Relaxed structures: CdCr2Se4

In CdCr2Se4, every Cr atom was replaced by Al, V, Y or In. Each began in the structure of CdCr2Se4, and the atoms and the lattice relaxed within its symmetry.

CdAl2Se4 (Fd-3m), relaxed in PBEsol (VASP):
{"group": "Fd-3m", "origin": 2, "cell": {"a": 10.824}, "sites": [["Al", "16d", 0, 0, 0.5], ["Cd", "8a", 0.125, 0.125, 0.125], ["Se", "32e", 0.0135, 0.0135, 0.7365]]}

CdY2Se4 (Fd-3m), relaxed in PBEsol (VASP):
{"group": "Fd-3m", "origin": 2, "cell": {"a": 11.623}, "sites": [["Cd", "8a", 0.125, 0.125, 0.125], ["Se", "32e", 0.0064, 0.0064, 0.7436], ["Y", "16d", 0, 0, 0.5]]}

CdIn2Se4 (Fd-3m), relaxed in PBEsol (VASP):
{"group": "Fd-3m", "origin": 2, "cell": {"a": 11.385}, "sites": [["Cd", "8a", 0.125, 0.125, 0.125], ["In", "16d", 0, 0, 0.5], ["Se", "32e", 0.0092, 0.0092, 0.7408]]}

CdV2Se4 (Fd-3m), held on the lattice of CdCr2Se4, spin-polarized, relaxed in PBEsol (VASP):
{"group": "Fd-3m", "origin": 2, "cell": {"a": 10.686}, "sites": [["Cd", "8a", 0.125, 0.125, 0.125], ["Se", "32e", 0.0137, 0.0137, 0.7363], ["V", "16d", 0, 0, 0.5]]}
